Crystal record: Sr4LaZn (P4/mmm)

This crystal was derived from Sr4CaZn (P4/mmm) by replacing Ca by La.

How was it computed?
We optimised the atoms and lattice with plane-wave PBEsol, keeping the symmetry. For comparison we relaxed it with the hybrid HSE06, the machine-learned potential PET-OMat-S and r2SCAN.

Computing times, on virtual CPUs of a shared AMD EPYC server
Method | k-points | One run
PBEsol | 9×9×2 | 30 s on 1 CPU
r2SCAN | 9×9×2 | 28 s on 1 CPU
HSE06 | 7×7×2 | 76 s on 2 CPUs
HISS | 7×7×2 | 71 s on 2 CPUs
PET-OMat-S | n/a | 1 s on 1 CPU
One run is the wall time to compute the 6-atom cell from scratch, at fixed geometry with those k-points, plus any analysis of its bands, orbitals and charges, which differs between methods.

HSE06 tends to make a metal's bands too wide and its moments too large, so a GGA is often nearer to measurement. The density of states is a broadened average over interpolated bands, and can be 20% or more from the value at the Fermi level itself.

Where are the atoms?
The crystal is tetragonal (P4/mmm). Its primitive cell in POSCAR format:
Sr4LaZn
1.0
3.8873 0 0
0 3.8873 0
0 0 15.8222
La Zn Sr
1 1 4
Direct
0 0 0
0.5 0.5 0.5
0 0 0.3839
0 0 0.6161
0.5 0.5 0.1766
0.5 0.5 0.8234

What is known of its stability?
At 0 K, PBEsol finds no imaginary vibration at the zone centre. In PBEsol it is unstable against its elements.

What does the calculation predict?
Formation energy (eV/atom): PBEsol gives 0.021, HSE06 gives 0.034, PET-OMat-S gives 0.002, r2SCAN gives 0.016
Volume per atom (Å³): PBEsol gives 39.85, HSE06 gives 44.54, PET-OMat-S gives 42.92, r2SCAN gives 43.30
Bulk modulus (GPa): PBEsol gives 17, HSE06 gives 15, PET-OMat-S gives 15, r2SCAN gives 16
Density of states at E_F (states/eV per atom): PBEsol gives 1.28, HSE06 gives 1.24, r2SCAN gives 1.38
Shear modulus (GPa): PBEsol gives 11, HSE06 gives 9, PET-OMat-S gives 9, r2SCAN gives 10
Debye temperature from elasticity (K): PBEsol gives 165, HSE06 gives 148, PET-OMat-S gives 149, r2SCAN gives 155

It has no band gap in PBEsol, and the states at the Fermi level are mainly La d and Sr d. It has none in HSE06 or HISS either.